Relaxed structures: SnS

In SnS, one S atom in 16 was replaced by C or Ge. All runs used one cell of 32 atoms, in which the atoms and the lattice relaxed.

C substituting for S in SnS (Pnma), 1 in 16, relaxed in r2SCAN:
32
Lattice="-0.0037 0 -9.336 -0.0019 -7.7594 -4.668 -10.9925 0 -0.0051" pbc="T T T"
Sn -4.267 -6.789 -12.308
S -1.702 -6.789 -11.708
S -9.352 -4.877 -11.676
Sn -6.778 -4.807 -11.067
Sn -1.312 -4.854 -10.001
S -7.115 -6.789 -9.371
S -3.902 -4.85 -9.407
S -7.132 -2.876 -9.296
S -3.828 -0.987 -9.314
Sn -9.675 -6.789 -8.706
Sn -9.696 -2.903 -8.709
Sn -4.389 -6.789 -7.726
Sn -4.255 -2.965 -7.621
S -1.766 -6.789 -7.057
S -9.28 -4.831 -7.022
S -1.655 -2.956 -7.016
S -9.351 -0.942 -7.008
Sn -6.776 -1.013 -6.399
Sn -6.776 -5.077 -6.078
Sn -1.258 -4.914 -5.318
Sn -1.31 -0.966 -5.333
C -7.287 -6.789 -4.794
S -3.9 -0.969 -4.739
S -3.826 -4.833 -4.646
S -7.13 -2.944 -4.628
Sn -9.339 -6.789 -4.11
Sn -9.694 -2.916 -4.041
Sn -4.253 -2.854 -2.953
S -9.279 -0.989 -2.354
S -1.653 -2.864 -2.348
Sn -6.774 -0.742 -1.41
Sn -1.256 -0.906 -0.65

C substituting for S in SnS (Pnma), 1 in 16, relaxed in PBEsol (doubtful: it relaxed to a cell whose proportions differ from the given one's by over 8%):
32
Lattice="-0.0009 0 -8.4126 -0.0004 -7.7323 -4.2063 -11.1873 0 -0.0012" pbc="T T T"
Sn -4.217 -6.766 -10.859
S -1.656 -6.766 -10.57
Sn -7.033 -5.035 -10.486
S -9.632 -4.812 -10.463
Sn -1.338 -4.809 -8.779
Sn -1.304 -0.944 -8.804
S -7.209 -6.766 -8.46
S -3.94 -4.827 -8.508
S -3.93 -0.954 -8.461
S -7.177 -2.893 -8.348
Sn -9.762 -6.766 -8.056
Sn -9.738 -2.938 -8.07
Sn -4.315 -6.766 -6.744
Sn -4.331 -2.923 -6.669
S -1.682 -6.766 -6.408
S -1.686 -2.921 -6.383
S -9.631 -0.987 -6.257
Sn -7.033 -0.764 -6.279
S -9.512 -4.856 -6.211
Sn -6.932 -5.088 -5.538
Sn -1.303 -4.855 -4.598
Sn -1.338 -0.99 -4.572
S -3.929 -4.845 -4.255
S -3.939 -0.973 -4.302
S -7.177 -2.906 -4.141
C -7.427 -6.766 -3.965
Sn -9.651 -6.766 -3.898
Sn -9.738 -2.862 -3.863
Sn -4.33 -2.876 -2.463
S -1.685 -2.878 -2.177
S -9.512 -0.943 -2.005
Sn -6.931 -0.711 -1.331

Ge substituting for S in SnS (Pnma), 1 in 16, relaxed in r2SCAN:
32
Lattice="0.0952 0 -9.1878 0.0476 -7.8992 -4.5939 -11.1957 0 0.1311" pbc="T T T"
Sn -9.745 -6.912 -12.841
Sn -4.143 -6.912 -12.289
S -1.581 -6.912 -11.562
S -9.507 -4.88 -11.216
Sn -6.933 -4.975 -10.814
Sn -1.261 -4.931 -9.824
S -3.842 -4.944 -9.263
S -3.756 -1.017 -9.284
S -7.184 -6.912 -9.087
S -7.17 -3.029 -9.022
Sn -9.753 -6.912 -8.416
Sn -9.769 -3.004 -8.425
Sn -4.231 -6.912 -7.549
Sn -4.219 -2.993 -7.526
S -1.619 -6.912 -6.964
S -1.611 -2.981 -6.938
S -9.382 -4.95 -6.722
S -9.555 -1.044 -6.622
Sn -6.98 -0.949 -6.22
Sn -6.784 -4.881 -6.028
Sn -1.218 -4.96 -5.256
Sn -1.309 -0.994 -5.23
S -3.804 -4.908 -4.69
S -3.89 -0.98 -4.669
S -7.218 -2.895 -4.428
Ge -7.116 -6.912 -4.191
Sn -9.816 -2.92 -3.831
Sn -4.266 -2.931 -2.933
S -1.658 -2.943 -2.344
S -9.429 -0.974 -2.128
Sn -6.831 -1.043 -1.434
Sn -1.266 -0.964 -0.662

Ge substituting for S in SnS (Pnma), 1 in 16, relaxed in PBEsol:
32
Lattice="0.0902 0 -8.576 0.0451 -7.9372 -4.288 -11.0425 0 0.1179" pbc="T T T"
Sn -9.644 -6.945 -12.046
Sn -4.072 -6.945 -11.337
S -1.461 -6.945 -10.87
S -9.393 -4.911 -10.402
Sn -6.789 -5.001 -10.142
Sn -1.236 -4.947 -9.085
S -3.851 -4.976 -8.74
S -3.772 -1.008 -8.709
S -7.046 -6.945 -8.383
S -7.035 -3.002 -8.366
Sn -9.66 -3 -7.96
Sn -9.655 -6.945 -7.943
Sn -4.188 -6.945 -6.961
Sn -4.179 -3.007 -6.946
S -1.555 -6.945 -6.554
S -1.538 -2.997 -6.546
S -9.324 -4.96 -6.229
S -9.438 -1.042 -6.114
Sn -6.834 -0.952 -5.854
Sn -6.709 -4.91 -5.756
Sn -1.197 -4.98 -4.81
Sn -1.281 -1.006 -4.797
S -3.896 -0.977 -4.452
S -3.817 -4.945 -4.421
S -7.08 -2.951 -4.078
Ge -6.987 -6.945 -3.915
Sn -9.706 -2.953 -3.672
Sn -4.224 -2.946 -2.658
S -1.584 -2.956 -2.258
S -9.369 -0.993 -1.941
Sn -6.754 -1.043 -1.468
Sn -1.242 -0.973 -0.522
